Computed properties of CeIrGa3 (I4mm)

CeIrGa3 was built from CeIrGe3 (I4mm) by replacing Ge by Ga.

Our DFT code relaxed the cell in PBEsol, with our DFT code's soft PAW datasets, plane waves to 420 eV, Gaussian smearing of 0.1 eV. That geometry also served for r2SCAN (GPAW). A copy was also relaxed with the hybrid HSE06 (our DFT code) and the machine-learned potential SevenNet-0.

Computing times, on virtual CPUs of a shared AMD EPYC server
Method | k-points | One run
PBEsol (our DFT code) | 9×9×9 | 62 s on 1 CPU
r2SCAN (GPAW) | 9×9×9 | not given
MS1 (VASP) | 9×9×9 | not given
HISS (our DFT code) | 7×7×7 | 4.9 min on 4 CPUs
HSE06 (our DFT code) | 7×7×7 | 91 s on 12 CPUs
SevenNet-0 | n/a | under 1 s on 1 CPU
One run is the wall time to compute the 5-atom cell from scratch, at fixed geometry with those k-points, plus any analysis of its bands, orbitals and charges, which differs between methods.

HSE06 tends to make a metal's bands too wide and its moments too large, so a GGA is often nearer to measurement. The density of states is a broadened average over interpolated bands, and can be 20% or more from the value at the Fermi level itself.

data_CeIrGa3
_symmetry_space_group_name_H-M 'I4mm'
_symmetry_Int_Tables_number 107
_cell_length_a 4.181
_cell_length_b 4.181
_cell_length_c 10.625
_cell_angle_alpha 90
_cell_angle_beta 90
_cell_angle_gamma 90
loop_
_atom_site_label
_atom_site_fract_x
_atom_site_fract_y
_atom_site_fract_z
Ga1 0 0 0.4193
Ga2 0 0.5 0.2704
Ce1 0 0 0.011
Ir1 0 0 0.645

Formation energy (eV/atom): PBEsol gives −0.602, HSE06 gives −0.713, SevenNet-0 gives −0.661
Volume per atom (Å³): PBEsol gives 18.57, HSE06 gives 18.86, SevenNet-0 gives 19.66
Bulk modulus (GPa): SevenNet-0 gives 93
Density of states at E_F (states/eV per atom): PBEsol gives 1.07, HSE06 gives 0.60, r2SCAN gives 0.97

It has no band gap in PBEsol, and the states at the Fermi level are mainly Ce f. It has none in HISS or HSE06 either.

At 0 K, SevenNet-0 finds no imaginary vibration in a supercell of 40 atoms.